Relaxed structures: Y2PtAg

In Y2PtAg, one Pt atom in 8 was replaced by Al or Fe. All runs used one cell of 32 atoms, in which the atoms and the lattice relaxed.

Y2PtAg (P4/mmm), relaxed in r2SCAN:
{"group": "P4/mmm", "cell": {"a": 3.544, "c": 7.15}, "sites": [["Ag", "1d", 0.5, 0.5, 0.5], ["Pt", "1c", 0.5, 0.5, 0], ["Y", "2g", 0, 0, 0.235]]}

Al substituting for Pt in Y2PtAg (P4/mmm), 1 in 8, relaxed in r2SCAN:
{"group": "I4/mmm", "cell": {"a": 10.038, "c": 14.362}, "sites": [["Ag", "4d", 0, 0.5, 0.25], ["Ag", "4e", 0, 0, 0.2422], ["Ag", "8f", 0.25, 0.25, 0.25], ["Al", "2a", 0, 0, 0], ["Pt", "2b", 0, 0, 0.5], ["Pt", "4c", 0, 0.5, 0], ["Pt", "8h", 0.236, 0.236, 0], ["Y", "16n", 0, 0.2472, 0.3841], ["Y", "16n", 0, 0.2569, 0.1206]]}

Al substituting for Pt in Y2PtAg (P4/mmm), 1 in 8, relaxed in PBEsol:
{"group": "I4/mmm", "cell": {"a": 9.93, "c": 14.218}, "sites": [["Ag", "4d", 0, 0.5, 0.25], ["Ag", "4e", 0, 0, 0.2426], ["Ag", "8f", 0.25, 0.25, 0.25], ["Al", "2a", 0, 0, 0], ["Pt", "2b", 0, 0, 0.5], ["Pt", "4c", 0, 0.5, 0], ["Pt", "8h", 0.236, 0.236, 0], ["Y", "16n", 0, 0.2473, 0.3839], ["Y", "16n", 0, 0.2567, 0.121]]}

Fe substituting for Pt in Y2PtAg (P4/mmm), 1 in 8, spin-polarized, relaxed in r2SCAN:
{"group": "I4/mmm", "cell": {"a": 10.014, "c": 14.32}, "sites": [["Ag", "4d", 0, 0.5, 0.25], ["Ag", "4e", 0, 0, 0.2453], ["Ag", "8f", 0.25, 0.25, 0.25], ["Fe", "2a", 0, 0, 0], ["Pt", "2b", 0, 0, 0.5], ["Pt", "4c", 0, 0.5, 0], ["Pt", "8h", 0.2441, 0.2441, 0], ["Y", "16n", 0, 0.2492, 0.3832], ["Y", "16n", 0, 0.2505, 0.1177]]}

Fe substituting for Pt in Y2PtAg (P4/mmm), 1 in 8, spin-polarized, relaxed in PBEsol:
{"group": "I4/mmm", "cell": {"a": 9.892, "c": 14.152}, "sites": [["Ag", "4d", 0, 0.5, 0.25], ["Ag", "4e", 0, 0, 0.2488], ["Ag", "8f", 0.25, 0.25, 0.25], ["Fe", "2a", 0, 0, 0], ["Pt", "2b", 0, 0, 0.5], ["Pt", "4c", 0, 0.5, 0], ["Pt", "8h", 0.2459, 0.2459, 0], ["Y", "16n", 0, 0.247, 0.1171], ["Y", "16n", 0, 0.2505, 0.3827]]}
